Relaxed structures: Cd2HgSeTe2

In Cd2HgSeTe2, one Se atom in 4 was replaced by As, Br or Bi. All runs used one cell of 24 atoms, in which the atoms and the lattice relaxed.

As substituting for Se in Cd2HgSeTe2 (P3m1), 1 in 4, spin-polarized, relaxed in PBEsol (VASP):
{"group": "P3m1", "cell": {"a": 8.989, "c": 11.003}, "sites": [["As", "1a", 0, 0, 0.587], ["Cd", "1a", 0, 0, 0.3524], ["Cd", "1b", "1/3", "2/3", 0.65], ["Cd", "3d", 0.0035, 0.5018, 0.3494], ["Cd", "3d", 0.3222, 0.1611, 0.6459], ["Hg", "1c", "2/3", "1/3", 0.0083], ["Hg", "3d", 0.1654, 0.3309, 0.9998], ["Se", "3d", 0.5006, 0.0011, 0.5883], ["Te", "1b", "1/3", "2/3", 0.9081], ["Te", "1c", "2/3", "1/3", 0.2607], ["Te", "3d", 0.166, 0.332, 0.2539], ["Te", "3d", 0.3366, 0.1683, 0.9073]]}

Br substituting for Se in Cd2HgSeTe2 (P3m1), 1 in 4, relaxed in PBEsol (VASP):
{"group": "P3m1", "cell": {"a": 9.129, "c": 11.02}, "sites": [["Br", "1a", 0, 0, 0.5851], ["Cd", "1a", 0, 0, 0.3278], ["Cd", "1b", "1/3", "2/3", 0.6546], ["Cd", "3d", 0.3608, 0.1804, 0.6584], ["Cd", "3d", 0.5024, 0.0049, 0.3447], ["Hg", "1c", "2/3", "1/3", 0.994], ["Hg", "3d", 0.1681, 0.3362, 0.0006], ["Se", "3d", 0.003, 0.5015, 0.5849], ["Te", "1b", "1/3", "2/3", 0.9108], ["Te", "1c", "2/3", "1/3", 0.2521], ["Te", "3d", 0.1686, 0.3371, 0.2579], ["Te", "3d", 0.3305, 0.1652, 0.9121]]}

Bi substituting for Se in Cd2HgSeTe2 (P3m1), 1 in 4, spin-polarized, relaxed in PBEsol (VASP):
{"group": "P3m1", "cell": {"a": 9.095, "c": 11.038}, "sites": [["Bi", "1a", 0, 0, 0.587], ["Cd", "1a", 0, 0, 0.3293], ["Cd", "1b", "1/3", "2/3", 0.6527], ["Cd", "3d", 0.0028, 0.5014, 0.3478], ["Cd", "3d", 0.3458, 0.1729, 0.6532], ["Hg", "1c", "2/3", "1/3", 0.0127], ["Hg", "3d", 0.1663, 0.3326, 0.9963], ["Se", "3d", 0.0017, 0.5008, 0.5872], ["Te", "1b", "1/3", "2/3", 0.908], ["Te", "1c", "2/3", "1/3", 0.2652], ["Te", "3d", 0.1684, 0.3369, 0.252], ["Te", "3d", 0.3383, 0.1691, 0.912]]}
